Relaxed structures: Li4TeO5

Biaxial strain was applied to Li4TeO5 in the (010) plane. Positive strain is tensile. The atoms and the rest of the lattice relaxed, so that the only stress is the imposed one.

Li4TeO5 (P-1), -1.5% biaxial strain in the (010) plane, relaxed in PBEsol (VASP):
{"group": "P-1", "cell": {"a": 5.034, "b": 5.206, "c": 7.65, "alpha": 107.12, "beta": 101.98, "gamma": 101.68}, "sites": [["Li", "1b", 0, 0, 0.5], ["Li", "1d", 0.5, 0, 0], ["Li", "2i", 0.2286, 0.3877, 0.8847], ["Li", "2i", 0.2964, 0.6114, 0.6021], ["Li", "2i", 0.4213, 0.805, 0.3155], ["O", "2i", 0.0483, 0.5625, 0.3298], ["O", "2i", 0.1359, 0.8335, 0.0488], ["O", "2i", 0.2246, 0.9882, 0.7491], ["O", "2i", 0.3383, 0.1858, 0.4321], ["O", "2i", 0.427, 0.3899, 0.15], ["Te", "2i", 0.1076, 0.2128, 0.2118]]}

Li4TeO5 (P-1), -3% biaxial strain in the (010) plane, relaxed in PBEsol (VASP):
{"group": "P-1", "cell": {"a": 4.957, "b": 5.255, "c": 7.533, "alpha": 106.51, "beta": 101.98, "gamma": 101.66}, "sites": [["Li", "1b", 0, 0, 0.5], ["Li", "1d", 0.5, 0, 0], ["Li", "2i", 0.2292, 0.3806, 0.8811], ["Li", "2i", 0.2966, 0.6101, 0.6006], ["Li", "2i", 0.4168, 0.8062, 0.3135], ["O", "2i", 0.0464, 0.5599, 0.3282], ["O", "2i", 0.1388, 0.8378, 0.0534], ["O", "2i", 0.2281, 0.9855, 0.7474], ["O", "2i", 0.3394, 0.1886, 0.4356], ["O", "2i", 0.4286, 0.3879, 0.1469], ["Te", "2i", 0.1066, 0.2144, 0.2115]]}

Li4TeO5 (P-1), -4.5% biaxial strain in the (010) plane, relaxed in PBEsol (VASP) (doubtful: the result may have an error that comes from the set-up or the analysis):
{"group": "P-1", "cell": {"a": 4.881, "b": 5.316, "c": 7.417, "alpha": 105.92, "beta": 101.98, "gamma": 101.58}, "sites": [["Li", "1b", 0, 0, 0.5], ["Li", "1d", 0.5, 0, 0], ["Li", "2i", 0.23, 0.3733, 0.8771], ["Li", "2i", 0.2967, 0.6086, 0.5991], ["Li", "2i", 0.4119, 0.8081, 0.3124], ["O", "2i", 0.045, 0.5568, 0.3264], ["O", "2i", 0.1414, 0.8424, 0.0581], ["O", "2i", 0.2311, 0.9823, 0.7455], ["O", "2i", 0.3406, 0.1916, 0.4392], ["O", "2i", 0.4306, 0.3841, 0.1433], ["Te", "2i", 0.1057, 0.2159, 0.2109]]}

Li4TeO5 (P-1), -4.5% biaxial strain in the (010) plane, other dimensions held, relaxed in PBEsol (VASP):
{"group": "P-1", "cell": {"a": 4.881, "b": 5.129, "c": 7.417, "alpha": 107.08, "beta": 101.99, "gamma": 101.18}, "sites": [["Li", "1b", 0, 0, 0.5], ["Li", "1d", 0.5, 0, 0], ["Li", "2i", 0.2295, 0.3829, 0.8829], ["Li", "2i", 0.2986, 0.6061, 0.6004], ["Li", "2i", 0.4195, 0.8089, 0.313], ["O", "2i", 0.0464, 0.5721, 0.333], ["O", "2i", 0.1402, 0.8317, 0.0534], ["O", "2i", 0.2322, 0.985, 0.7477], ["O", "2i", 0.3417, 0.1928, 0.4398], ["O", "2i", 0.4309, 0.3907, 0.1473], ["Te", "2i", 0.1063, 0.2179, 0.2134]]}
